Relaxed structures: Ga3AlSe3S

Biaxial strain was applied to Ga3AlSe3S in the (0001) plane. Positive strain is tensile. Indices refer to the conventional cell of the ordered crystal (P3m1). The atoms and the rest of the lattice relaxed, so that the only stress is the imposed one.

Ga3AlSe3S (P3m1), relaxed in rev-vdW-DF2 (Quantum ESPRESSO):
{"group": "P3m1", "cell": {"a": 3.737, "c": 31.947}, "sites": [["Al", "1a", 0, 0, 0.714], ["Al", "1c", "2/3", "1/3", 0.2835], ["Ga", "1a", 0, 0, 0.792], ["Ga", "1b", "1/3", "2/3", 0.0456], ["Ga", "1b", "1/3", "2/3", 0.4609], ["Ga", "1b", "1/3", "2/3", 0.5374], ["Ga", "1b", "1/3", "2/3", 0.969], ["Ga", "1c", "2/3", "1/3", 0.2053], ["S", "1a", 0, 0, 0.0778], ["S", "1b", "1/3", "2/3", 0.1727], ["Se", "1a", 0, 0, 0.9313], ["Se", "1b", "1/3", "2/3", 0.3203], ["Se", "1b", "1/3", "2/3", 0.6772], ["Se", "1b", "1/3", "2/3", 0.8298], ["Se", "1c", "2/3", "1/3", 0.4232], ["Se", "1c", "2/3", "1/3", 0.575]]}

Ga3AlSe3S (P3m1), -1.5% biaxial strain in the (0001) plane, relaxed in HSE06+D3 (VASP):
{"group": "P3m1", "cell": {"a": 3.653, "c": 32.885}, "sites": [["Al", "1a", 0, 0, 0.7148], ["Al", "1c", "2/3", "1/3", 0.2833], ["Ga", "1a", 0, 0, 0.7907], ["Ga", "1b", "1/3", "2/3", 0.0439], ["Ga", "1b", "1/3", "2/3", 0.4619], ["Ga", "1b", "1/3", "2/3", 0.5363], ["Ga", "1b", "1/3", "2/3", 0.9694], ["Ga", "1c", "2/3", "1/3", 0.2072], ["S", "1a", 0, 0, 0.0753], ["S", "1b", "1/3", "2/3", 0.1756], ["Se", "1a", 0, 0, 0.9328], ["Se", "1b", "1/3", "2/3", 0.3191], ["Se", "1b", "1/3", "2/3", 0.679], ["Se", "1b", "1/3", "2/3", 0.8274], ["Se", "1c", "2/3", "1/3", 0.4254], ["Se", "1c", "2/3", "1/3", 0.5728]]}

Ga3AlSe3S (P3m1), -1.5% biaxial strain in the (0001) plane, relaxed in rev-vdW-DF2 (Quantum ESPRESSO):
{"group": "P3m1", "cell": {"a": 3.681, "c": 32.224}, "sites": [["Al", "1a", 0, 0, 0.7142], ["Al", "1c", "2/3", "1/3", 0.2833], ["Ga", "1a", 0, 0, 0.7915], ["Ga", "1b", "1/3", "2/3", 0.0451], ["Ga", "1b", "1/3", "2/3", 0.4614], ["Ga", "1b", "1/3", "2/3", 0.5371], ["Ga", "1b", "1/3", "2/3", 0.9692], ["Ga", "1c", "2/3", "1/3", 0.2058], ["S", "1a", 0, 0, 0.0779], ["S", "1b", "1/3", "2/3", 0.1727], ["Se", "1a", 0, 0, 0.9311], ["Se", "1b", "1/3", "2/3", 0.3205], ["Se", "1b", "1/3", "2/3", 0.6769], ["Se", "1b", "1/3", "2/3", 0.8298], ["Se", "1c", "2/3", "1/3", 0.4232], ["Se", "1c", "2/3", "1/3", 0.5752]]}

Ga3AlSe3S (P3m1), -1.5% biaxial strain in the (0001) plane, relaxed in r2SCAN+D3(BJ) (VASP):
{"group": "P3m1", "cell": {"a": 3.651, "c": 32.217}, "sites": [["Al", "1a", 0, 0, 0.7143], ["Al", "1c", "2/3", "1/3", 0.2837], ["Ga", "1a", 0, 0, 0.7912], ["Ga", "1b", "1/3", "2/3", 0.0445], ["Ga", "1b", "1/3", "2/3", 0.4615], ["Ga", "1b", "1/3", "2/3", 0.5368], ["Ga", "1b", "1/3", "2/3", 0.969], ["Ga", "1c", "2/3", "1/3", 0.2065], ["S", "1a", 0, 0, 0.0766], ["S", "1b", "1/3", "2/3", 0.1741], ["Se", "1a", 0, 0, 0.9316], ["Se", "1b", "1/3", "2/3", 0.3202], ["Se", "1b", "1/3", "2/3", 0.6778], ["Se", "1b", "1/3", "2/3", 0.8288], ["Se", "1c", "2/3", "1/3", 0.4242], ["Se", "1c", "2/3", "1/3", 0.5742]]}

Ga3AlSe3S (P3m1), -0.75% biaxial strain in the (0001) plane, relaxed in HSE06+D3 (VASP):
{"group": "P3m1", "cell": {"a": 3.681, "c": 32.77}, "sites": [["Al", "1a", 0, 0, 0.7147], ["Al", "1c", "2/3", "1/3", 0.2832], ["Ga", "1a", 0, 0, 0.7909], ["Ga", "1b", "1/3", "2/3", 0.044], ["Ga", "1b", "1/3", "2/3", 0.462], ["Ga", "1b", "1/3", "2/3", 0.5367], ["Ga", "1b", "1/3", "2/3", 0.9692], ["Ga", "1c", "2/3", "1/3", 0.2068], ["S", "1a", 0, 0, 0.0751], ["S", "1b", "1/3", "2/3", 0.1755], ["Se", "1a", 0, 0, 0.9329], ["Se", "1b", "1/3", "2/3", 0.3187], ["Se", "1b", "1/3", "2/3", 0.6793], ["Se", "1b", "1/3", "2/3", 0.8273], ["Se", "1c", "2/3", "1/3", 0.4257], ["Se", "1c", "2/3", "1/3", 0.573]]}

Ga3AlSe3S (P3m1), -0.75% biaxial strain in the (0001) plane, relaxed in rev-vdW-DF2 (Quantum ESPRESSO):
{"group": "P3m1", "cell": {"a": 3.709, "c": 32.086}, "sites": [["Al", "1a", 0, 0, 0.7141], ["Al", "1c", "2/3", "1/3", 0.2834], ["Ga", "1a", 0, 0, 0.7917], ["Ga", "1b", "1/3", "2/3", 0.0453], ["Ga", "1b", "1/3", "2/3", 0.4611], ["Ga", "1b", "1/3", "2/3", 0.5372], ["Ga", "1b", "1/3", "2/3", 0.9691], ["Ga", "1c", "2/3", "1/3", 0.2055], ["S", "1a", 0, 0, 0.0779], ["S", "1b", "1/3", "2/3", 0.1727], ["Se", "1a", 0, 0, 0.9312], ["Se", "1b", "1/3", "2/3", 0.3204], ["Se", "1b", "1/3", "2/3", 0.6771], ["Se", "1b", "1/3", "2/3", 0.8298], ["Se", "1c", "2/3", "1/3", 0.4232], ["Se", "1c", "2/3", "1/3", 0.5751]]}

Ga3AlSe3S (P3m1), -0.75% biaxial strain in the (0001) plane, relaxed in r2SCAN+D3(BJ) (VASP):
{"group": "P3m1", "cell": {"a": 3.679, "c": 32.096}, "sites": [["Al", "1a", 0, 0, 0.7141], ["Al", "1c", "2/3", "1/3", 0.2839], ["Ga", "1a", 0, 0, 0.7913], ["Ga", "1b", "1/3", "2/3", 0.0447], ["Ga", "1b", "1/3", "2/3", 0.4613], ["Ga", "1b", "1/3", "2/3", 0.537], ["Ga", "1b", "1/3", "2/3", 0.9689], ["Ga", "1c", "2/3", "1/3", 0.2063], ["S", "1a", 0, 0, 0.0766], ["S", "1b", "1/3", "2/3", 0.1742], ["Se", "1a", 0, 0, 0.9318], ["Se", "1b", "1/3", "2/3", 0.3201], ["Se", "1b", "1/3", "2/3", 0.6778], ["Se", "1b", "1/3", "2/3", 0.8287], ["Se", "1c", "2/3", "1/3", 0.4242], ["Se", "1c", "2/3", "1/3", 0.5741]]}

Ga3AlSe3S (P3m1), +0.75% biaxial strain in the (0001) plane, relaxed in HSE06+D3 (VASP) (doubtful: two programs disagree under rev-vdW-DF2):
{"group": "P3m1", "cell": {"a": 3.737, "c": 32.567}, "sites": [["Al", "1a", 0, 0, 0.7142], ["Al", "1c", "2/3", "1/3", 0.2837], ["Ga", "1a", 0, 0, 0.7908], ["Ga", "1b", "1/3", "2/3", 0.0445], ["Ga", "1b", "1/3", "2/3", 0.4616], ["Ga", "1b", "1/3", "2/3", 0.5368], ["Ga", "1b", "1/3", "2/3", 0.9691], ["Ga", "1c", "2/3", "1/3", 0.2069], ["S", "1a", 0, 0, 0.0749], ["S", "1b", "1/3", "2/3", 0.1762], ["Se", "1a", 0, 0, 0.9334], ["Se", "1b", "1/3", "2/3", 0.3186], ["Se", "1b", "1/3", "2/3", 0.6793], ["Se", "1b", "1/3", "2/3", 0.8267], ["Se", "1c", "2/3", "1/3", 0.4259], ["Se", "1c", "2/3", "1/3", 0.5725]]}

Ga3AlSe3S (P3m1), +0.75% biaxial strain in the (0001) plane, relaxed in rev-vdW-DF2 (Quantum ESPRESSO) (doubtful: two programs disagree under rev-vdW-DF2):
{"group": "P3m1", "cell": {"a": 3.765, "c": 31.816}, "sites": [["Al", "1a", 0, 0, 0.7135], ["Al", "1c", "2/3", "1/3", 0.2838], ["Ga", "1a", 0, 0, 0.7919], ["Ga", "1b", "1/3", "2/3", 0.0459], ["Ga", "1b", "1/3", "2/3", 0.4607], ["Ga", "1b", "1/3", "2/3", 0.5375], ["Ga", "1b", "1/3", "2/3", 0.9689], ["Ga", "1c", "2/3", "1/3", 0.2053], ["S", "1a", 0, 0, 0.0779], ["S", "1b", "1/3", "2/3", 0.173], ["Se", "1a", 0, 0, 0.9315], ["Se", "1b", "1/3", "2/3", 0.3202], ["Se", "1b", "1/3", "2/3", 0.6771], ["Se", "1b", "1/3", "2/3", 0.8295], ["Se", "1c", "2/3", "1/3", 0.4233], ["Se", "1c", "2/3", "1/3", 0.5749]]}

Ga3AlSe3S (P3m1), +0.75% biaxial strain in the (0001) plane, relaxed in r2SCAN+D3(BJ) (VASP) (doubtful: two programs disagree under rev-vdW-DF2):
{"group": "P3m1", "cell": {"a": 3.734, "c": 31.823}, "sites": [["Al", "1a", 0, 0, 0.7134], ["Al", "1c", "2/3", "1/3", 0.2836], ["Ga", "1a", 0, 0, 0.7913], ["Ga", "1b", "1/3", "2/3", 0.0457], ["Ga", "1b", "1/3", "2/3", 0.4614], ["Ga", "1b", "1/3", "2/3", 0.5377], ["Ga", "1b", "1/3", "2/3", 0.9692], ["Ga", "1c", "2/3", "1/3", 0.2054], ["S", "1a", 0, 0, 0.0769], ["S", "1b", "1/3", "2/3", 0.1738], ["Se", "1a", 0, 0, 0.9325], ["Se", "1b", "1/3", "2/3", 0.3193], ["Se", "1b", "1/3", "2/3", 0.6777], ["Se", "1b", "1/3", "2/3", 0.8282], ["Se", "1c", "2/3", "1/3", 0.4247], ["Se", "1c", "2/3", "1/3", 0.5743]]}

Ga3AlSe3S (P3m1), +1.5% biaxial strain in the (0001) plane, relaxed in HSE06+D3 (VASP):
{"group": "P3m1", "cell": {"a": 3.764, "c": 32.348}, "sites": [["Al", "1a", 0, 0, 0.7138], ["Al", "1c", "2/3", "1/3", 0.2839], ["Ga", "1a", 0, 0, 0.7909], ["Ga", "1b", "1/3", "2/3", 0.0446], ["Ga", "1b", "1/3", "2/3", 0.4617], ["Ga", "1b", "1/3", "2/3", 0.5374], ["Ga", "1b", "1/3", "2/3", 0.9687], ["Ga", "1c", "2/3", "1/3", 0.2065], ["S", "1a", 0, 0, 0.0749], ["S", "1b", "1/3", "2/3", 0.176], ["Se", "1a", 0, 0, 0.9332], ["Se", "1b", "1/3", "2/3", 0.3185], ["Se", "1b", "1/3", "2/3", 0.6792], ["Se", "1b", "1/3", "2/3", 0.8267], ["Se", "1c", "2/3", "1/3", 0.4261], ["Se", "1c", "2/3", "1/3", 0.5729]]}

Ga3AlSe3S (P3m1), +1.5% biaxial strain in the (0001) plane, relaxed in rev-vdW-DF2 (Quantum ESPRESSO):
{"group": "P3m1", "cell": {"a": 3.793, "c": 31.669}, "sites": [["Al", "1a", 0, 0, 0.7132], ["Al", "1c", "2/3", "1/3", 0.2839], ["Ga", "1a", 0, 0, 0.7919], ["Ga", "1b", "1/3", "2/3", 0.0463], ["Ga", "1b", "1/3", "2/3", 0.4605], ["Ga", "1b", "1/3", "2/3", 0.5378], ["Ga", "1b", "1/3", "2/3", 0.9689], ["Ga", "1c", "2/3", "1/3", 0.205], ["S", "1a", 0, 0, 0.078], ["S", "1b", "1/3", "2/3", 0.1729], ["Se", "1a", 0, 0, 0.9317], ["Se", "1b", "1/3", "2/3", 0.3201], ["Se", "1b", "1/3", "2/3", 0.677], ["Se", "1b", "1/3", "2/3", 0.8294], ["Se", "1c", "2/3", "1/3", 0.4234], ["Se", "1c", "2/3", "1/3", 0.575]]}

Ga3AlSe3S (P3m1), +1.5% biaxial strain in the (0001) plane, relaxed in r2SCAN+D3(BJ) (VASP):
{"group": "P3m1", "cell": {"a": 3.762, "c": 31.679}, "sites": [["Al", "1a", 0, 0, 0.7133], ["Al", "1c", "2/3", "1/3", 0.2839], ["Ga", "1a", 0, 0, 0.7916], ["Ga", "1b", "1/3", "2/3", 0.0457], ["Ga", "1b", "1/3", "2/3", 0.4612], ["Ga", "1b", "1/3", "2/3", 0.5379], ["Ga", "1b", "1/3", "2/3", 0.9687], ["Ga", "1c", "2/3", "1/3", 0.2053], ["S", "1a", 0, 0, 0.0766], ["S", "1b", "1/3", "2/3", 0.174], ["Se", "1a", 0, 0, 0.9324], ["Se", "1b", "1/3", "2/3", 0.3193], ["Se", "1b", "1/3", "2/3", 0.678], ["Se", "1b", "1/3", "2/3", 0.8283], ["Se", "1c", "2/3", "1/3", 0.4248], ["Se", "1c", "2/3", "1/3", 0.5743]]}

Ga3AlSe3S (P3m1), +1.5% biaxial strain in the (0001) plane, other dimensions held, relaxed in HSE06+D3 (VASP):
{"group": "P3m1", "cell": {"a": 3.764, "c": 32.604}, "sites": [["Al", "1a", 0, 0, 0.7144], ["Al", "1c", "2/3", "1/3", 0.2835], ["Ga", "1a", 0, 0, 0.791], ["Ga", "1b", "1/3", "2/3", 0.0448], ["Ga", "1b", "1/3", "2/3", 0.4613], ["Ga", "1b", "1/3", "2/3", 0.5364], ["Ga", "1b", "1/3", "2/3", 0.9695], ["Ga", "1c", "2/3", "1/3", 0.2067], ["S", "1a", 0, 0, 0.0749], ["S", "1b", "1/3", "2/3", 0.1764], ["Se", "1a", 0, 0, 0.9341], ["Se", "1b", "1/3", "2/3", 0.3179], ["Se", "1b", "1/3", "2/3", 0.6799], ["Se", "1b", "1/3", "2/3", 0.8265], ["Se", "1c", "2/3", "1/3", 0.426], ["Se", "1c", "2/3", "1/3", 0.5718]]}

Ga3AlSe3S (P3m1), +1.5% biaxial strain in the (0001) plane, other dimensions held, relaxed in rev-vdW-DF2 (Quantum ESPRESSO):
{"group": "P3m1", "cell": {"a": 3.793, "c": 31.948}, "sites": [["Al", "1a", 0, 0, 0.7143], ["Al", "1c", "2/3", "1/3", 0.2833], ["Ga", "1a", 0, 0, 0.7924], ["Ga", "1b", "1/3", "2/3", 0.0459], ["Ga", "1b", "1/3", "2/3", 0.4605], ["Ga", "1b", "1/3", "2/3", 0.5372], ["Ga", "1b", "1/3", "2/3", 0.9691], ["Ga", "1c", "2/3", "1/3", 0.2049], ["S", "1a", 0, 0, 0.0773], ["S", "1b", "1/3", "2/3", 0.1731], ["Se", "1a", 0, 0, 0.9322], ["Se", "1b", "1/3", "2/3", 0.3192], ["Se", "1b", "1/3", "2/3", 0.6783], ["Se", "1b", "1/3", "2/3", 0.8296], ["Se", "1c", "2/3", "1/3", 0.4235], ["Se", "1c", "2/3", "1/3", 0.5741]]}

Ga3AlSe3S (P3m1), +1.5% biaxial strain in the (0001) plane, other dimensions held, relaxed in r2SCAN+D3(BJ) (VASP):
{"group": "P3m1", "cell": {"a": 3.762, "c": 31.976}, "sites": [["Al", "1a", 0, 0, 0.714], ["Al", "1c", "2/3", "1/3", 0.2837], ["Ga", "1a", 0, 0, 0.7916], ["Ga", "1b", "1/3", "2/3", 0.0451], ["Ga", "1b", "1/3", "2/3", 0.4611], ["Ga", "1b", "1/3", "2/3", 0.5372], ["Ga", "1b", "1/3", "2/3", 0.9689], ["Ga", "1c", "2/3", "1/3", 0.2058], ["S", "1a", 0, 0, 0.0759], ["S", "1b", "1/3", "2/3", 0.1747], ["Se", "1a", 0, 0, 0.9328], ["Se", "1b", "1/3", "2/3", 0.3189], ["Se", "1b", "1/3", "2/3", 0.6788], ["Se", "1b", "1/3", "2/3", 0.828], ["Se", "1c", "2/3", "1/3", 0.425], ["Se", "1c", "2/3", "1/3", 0.5734]]}
